Tetragonal TaNbCrRu from first principles

The starting structure is a calculated one from the Alexandria database (agm005188401).

We optimised the atoms and lattice with plane-wave r2SCAN in our DFT code, keeping the symmetry. We then ran the hybrid HSE06 (our DFT code) and PBEsol+SOC (VASP) on the result. For comparison we relaxed it with PBEsol (our DFT code).

Computing times, on virtual CPUs of a shared AMD EPYC server
Method | k-points | One run
r2SCAN (our DFT code) | 12×12×6 | 58 s on 1 CPU
r2SCAN (VASP) | 12×12×6 | not given
PBEsol (our DFT code) | 12×12×6 | 42 s on 1 CPU
PBEsol+SOC (VASP) | 12×12×6 | not given
MS-PBEl (VASP) | 12×12×6 | not given
r2SCAN (our DFT code, second run) | 12×12×6 | 29 s on 1 CPU
HSE06 (our DFT code) | 11×11×6 | 54 s on 4 CPUs
One run is the wall time to compute the 4-atom cell from scratch, at fixed geometry with those k-points, plus any analysis of its bands, orbitals and charges, which differs between methods.

The properties listed below are for a state with no moment on Cr. The Fermi velocity is from interpolated bands, which at times puts it 10 to 20% too low. HSE06 tends to make a metal's bands too wide and its moments too large, so a GGA is often nearer to measurement. The density of states is a broadened average over interpolated bands, and can be 20% or more from the value at the Fermi level itself.

The crystal is tetragonal (P4mm). Its primitive cell in POSCAR format:
TaNbCrRu
1.0
3.112 0 0
0 3.112 0
0 0 6.2634
Cr Nb Ru Ta
1 1 1 1
Direct
0.5 0.5 0.2405
0 0 0.48
0.5 0.5 0.7422
0 0 0.9995

Formation energy (eV/atom): r2SCAN gives −0.223, PBEsol gives −0.222
Volume per atom (Å³): r2SCAN gives 15.16, PBEsol gives 14.87
Bulk modulus (GPa): PBEsol gives 252
Density of states at E_F (states/eV per atom): r2SCAN gives 0.34, HSE06 gives 0.23, PBEsol gives 0.43, PBEsol+SOC gives 0.44
Shear modulus (GPa): PBEsol gives 95
Debye temperature from elasticity (K): PBEsol gives 384
Highest phonon at Γ (cm⁻¹): PBEsol gives 287
Mean Fermi velocity (10⁵ m/s): r2SCAN gives 4.2, HSE06 gives 5.6, PBEsol gives 3.7

It has no band gap in r2SCAN. It has none in HSE06 either.

At 0 K, PBEsol finds no imaginary vibration at the zone centre.